Relaxed structures: TaVCu6Zn4

Hydrostatic pressure was applied to TaVCu6Zn4. The atoms and the lattice relaxed at each pressure.

TaVCu6Zn4 (I4/mmm), relaxed in SOGGA (VASP):
{"group": "I4/mmm", "cell": {"a": 3.717, "c": 21.838}, "sites": [["Cu", "4d", 0, 0.5, 0.25], ["Cu", "8g", 0, 0.5, 0.0884], ["Ta", "2b", 0, 0, 0.5], ["V", "2a", 0, 0, 0], ["Zn", "4e", 0, 0, 0.1691], ["Zn", "4e", 0, 0, 0.3309]]}

TaVCu6Zn4 (I4/mmm), at 5 GPa, relaxed in r2SCAN (our DFT code):
{"group": "I4/mmm", "cell": {"a": 3.715, "c": 21.619}, "sites": [["Cu", "4d", 0, 0.5, 0.25], ["Cu", "8g", 0, 0.5, 0.0891], ["Ta", "2b", 0, 0, 0.5], ["V", "2a", 0, 0, 0], ["Zn", "4e", 0, 0, 0.1694], ["Zn", "4e", 0, 0, 0.3307]]}

TaVCu6Zn4 (I4/mmm), at 5 GPa, relaxed in PBEsol (our DFT code):
{"group": "I4/mmm", "cell": {"a": 3.687, "c": 21.657}, "sites": [["Cu", "4d", 0, 0.5, 0.25], ["Cu", "8g", 0, 0.5, 0.0888], ["Ta", "2b", 0, 0, 0.5], ["V", "2a", 0, 0, 0], ["Zn", "4e", 0, 0, 0.1692], ["Zn", "4e", 0, 0, 0.3307]]}

TaVCu6Zn4 (I4/mmm), at 5 GPa, relaxed in SOGGA (VASP):
{"group": "I4/mmm", "cell": {"a": 3.68, "c": 21.617}, "sites": [["Cu", "4d", 0, 0.5, 0.25], ["Cu", "8g", 0, 0.5, 0.0889], ["Ta", "2b", 0, 0, 0.5], ["V", "2a", 0, 0, 0], ["Zn", "4e", 0, 0, 0.1693], ["Zn", "4e", 0, 0, 0.3307]]}

TaVCu6Zn4 (I4/mmm), at 5 GPa, relaxed in r2SCAN+SOC (our DFT code):
{"group": "I4/mmm", "cell": {"a": 3.716, "c": 21.598}, "sites": [["Cu", "4d", 0, 0.5, 0.25], ["Cu", "8g", 0, 0.5, 0.0891], ["Ta", "2b", 0, 0, 0.5], ["V", "2a", 0, 0, 0], ["Zn", "4e", 0, 0, 0.1694], ["Zn", "4e", 0, 0, 0.3306]]}

TaVCu6Zn4 (I4/mmm), at 5 GPa, relaxed in HSE06 (our DFT code):
{"group": "I4/mmm", "cell": {"a": 3.846, "c": 20.776}, "sites": [["Cu", "4d", 0, 0.5, 0.25], ["Cu", "8g", 0, 0.5, 0.0888], ["Ta", "2b", 0, 0, 0.5], ["V", "2a", 0, 0, 0], ["Zn", "4e", 0, 0, 0.1688], ["Zn", "4e", 0, 0, 0.3315]]}

TaVCu6Zn4 (I4/mmm), at 10 GPa, relaxed in r2SCAN (our DFT code):
{"group": "I4/mmm", "cell": {"a": 3.681, "c": 21.422}, "sites": [["Cu", "4d", 0, 0.5, 0.25], ["Cu", "8g", 0, 0.5, 0.0895], ["Ta", "2b", 0, 0, 0.5], ["V", "2a", 0, 0, 0], ["Zn", "4e", 0, 0, 0.1696], ["Zn", "4e", 0, 0, 0.3304]]}

TaVCu6Zn4 (I4/mmm), at 10 GPa, relaxed in PBEsol (our DFT code):
{"group": "I4/mmm", "cell": {"a": 3.654, "c": 21.473}, "sites": [["Cu", "4d", 0, 0.5, 0.25], ["Cu", "8g", 0, 0.5, 0.0892], ["Ta", "2b", 0, 0, 0.5], ["V", "2a", 0, 0, 0], ["Zn", "4e", 0, 0, 0.1694], ["Zn", "4e", 0, 0, 0.3305]]}

TaVCu6Zn4 (I4/mmm), at 10 GPa, relaxed in SOGGA (VASP):
{"group": "I4/mmm", "cell": {"a": 3.648, "c": 21.438}, "sites": [["Cu", "4d", 0, 0.5, 0.25], ["Cu", "8g", 0, 0.5, 0.0892], ["Ta", "2b", 0, 0, 0.5], ["V", "2a", 0, 0, 0], ["Zn", "4e", 0, 0, 0.1694], ["Zn", "4e", 0, 0, 0.3305]]}

TaVCu6Zn4 (I4/mmm), at 10 GPa, relaxed in r2SCAN+SOC (our DFT code):
{"group": "I4/mmm", "cell": {"a": 3.679, "c": 21.434}, "sites": [["Cu", "4d", 0, 0.5, 0.25], ["Cu", "8g", 0, 0.5, 0.0895], ["Ta", "2b", 0, 0, 0.5], ["V", "2a", 0, 0, 0], ["Zn", "4e", 0, 0, 0.1696], ["Zn", "4e", 0, 0, 0.3304]]}

TaVCu6Zn4 (I4/mmm), at 10 GPa, relaxed in HSE06 (our DFT code) (doubtful: it relaxed to a cell whose proportions differ from the given one's by over 8%):
{"group": "I4/mmm", "cell": {"a": 3.816, "c": 20.477}, "sites": [["Cu", "4d", 0, 0.5, 0.25], ["Cu", "8g", 0, 0.5, 0.0894], ["Ta", "2b", 0, 0, 0.5], ["V", "2a", 0, 0, 0], ["Zn", "4e", 0, 0, 0.1691], ["Zn", "4e", 0, 0, 0.3312]]}

TaVCu6Zn4 (I4/mmm), at 15 GPa, relaxed in r2SCAN (our DFT code):
{"group": "I4/mmm", "cell": {"a": 3.651, "c": 21.252}, "sites": [["Cu", "4d", 0, 0.5, 0.25], ["Cu", "8g", 0, 0.5, 0.0898], ["Ta", "2b", 0, 0, 0.5], ["V", "2a", 0, 0, 0], ["Zn", "4e", 0, 0, 0.1697], ["Zn", "4e", 0, 0, 0.3303]]}

TaVCu6Zn4 (I4/mmm), at 15 GPa, relaxed in PBEsol (our DFT code):
{"group": "I4/mmm", "cell": {"a": 3.622, "c": 21.329}, "sites": [["Cu", "4d", 0, 0.5, 0.25], ["Cu", "8g", 0, 0.5, 0.0894], ["Ta", "2b", 0, 0, 0.5], ["V", "2a", 0, 0, 0], ["Zn", "4e", 0, 0, 0.1695], ["Zn", "4e", 0, 0, 0.3304]]}

TaVCu6Zn4 (I4/mmm), at 15 GPa, relaxed in SOGGA (VASP):
{"group": "I4/mmm", "cell": {"a": 3.617, "c": 21.297}, "sites": [["Cu", "4d", 0, 0.5, 0.25], ["Cu", "8g", 0, 0.5, 0.0894], ["Ta", "2b", 0, 0, 0.5], ["V", "2a", 0, 0, 0], ["Zn", "4e", 0, 0, 0.1696], ["Zn", "4e", 0, 0, 0.3304]]}

TaVCu6Zn4 (I4/mmm), at 15 GPa, relaxed in r2SCAN+SOC (our DFT code):
{"group": "I4/mmm", "cell": {"a": 3.645, "c": 21.305}, "sites": [["Cu", "4d", 0, 0.5, 0.25], ["Cu", "8g", 0, 0.5, 0.0897], ["Ta", "2b", 0, 0, 0.5], ["V", "2a", 0, 0, 0], ["Zn", "4e", 0, 0, 0.1697], ["Zn", "4e", 0, 0, 0.3303]]}

TaVCu6Zn4 (I4/mmm), at 15 GPa, relaxed in HSE06 (our DFT code) (doubtful: it relaxed to a cell whose proportions differ from the given one's by over 8%):
{"group": "I4/mmm", "cell": {"a": 3.792, "c": 20.18}, "sites": [["Cu", "4d", 0, 0.5, 0.25], ["Cu", "8g", 0, 0.5, 0.09], ["Ta", "2b", 0, 0, 0.5], ["V", "2a", 0, 0, 0], ["Zn", "4e", 0, 0, 0.1694], ["Zn", "4e", 0, 0, 0.3308]]}

TaVCu6Zn4 (I4/mmm), at 20 GPa, relaxed in r2SCAN (our DFT code):
{"group": "I4/mmm", "cell": {"a": 3.623, "c": 21.116}, "sites": [["Cu", "4d", 0, 0.5, 0.25], ["Cu", "8g", 0, 0.5, 0.09], ["Ta", "2b", 0, 0, 0.5], ["V", "2a", 0, 0, 0], ["Zn", "4e", 0, 0, 0.1698], ["Zn", "4e", 0, 0, 0.3302]]}

TaVCu6Zn4 (I4/mmm), at 20 GPa, relaxed in PBEsol (our DFT code):
{"group": "I4/mmm", "cell": {"a": 3.593, "c": 21.213}, "sites": [["Cu", "4d", 0, 0.5, 0.25], ["Cu", "8g", 0, 0.5, 0.0897], ["Ta", "2b", 0, 0, 0.5], ["V", "2a", 0, 0, 0], ["Zn", "4e", 0, 0, 0.1697], ["Zn", "4e", 0, 0, 0.3303]]}

TaVCu6Zn4 (I4/mmm), at 20 GPa, relaxed in SOGGA (VASP):
{"group": "I4/mmm", "cell": {"a": 3.588, "c": 21.183}, "sites": [["Cu", "4d", 0, 0.5, 0.25], ["Cu", "8g", 0, 0.5, 0.0896], ["Ta", "2b", 0, 0, 0.5], ["V", "2a", 0, 0, 0], ["Zn", "4e", 0, 0, 0.1697], ["Zn", "4e", 0, 0, 0.3303]]}

TaVCu6Zn4 (I4/mmm), at 20 GPa, relaxed in r2SCAN+SOC (our DFT code):
{"group": "I4/mmm", "cell": {"a": 3.615, "c": 21.188}, "sites": [["Cu", "4d", 0, 0.5, 0.25], ["Cu", "8g", 0, 0.5, 0.09], ["Ta", "2b", 0, 0, 0.5], ["V", "2a", 0, 0, 0], ["Zn", "4e", 0, 0, 0.1698], ["Zn", "4e", 0, 0, 0.3302]]}

TaVCu6Zn4 (I4/mmm), at 20 GPa, relaxed in HSE06 (our DFT code) (doubtful: it relaxed to a cell whose proportions differ from the given one's by over 8%):
{"group": "I4/mmm", "cell": {"a": 3.768, "c": 19.957}, "sites": [["Cu", "4d", 0, 0.5, 0.25], ["Cu", "8g", 0, 0.5, 0.0904], ["Ta", "2b", 0, 0, 0.5], ["V", "2a", 0, 0, 0], ["Zn", "4e", 0, 0, 0.1696], ["Zn", "4e", 0, 0, 0.3306]]}
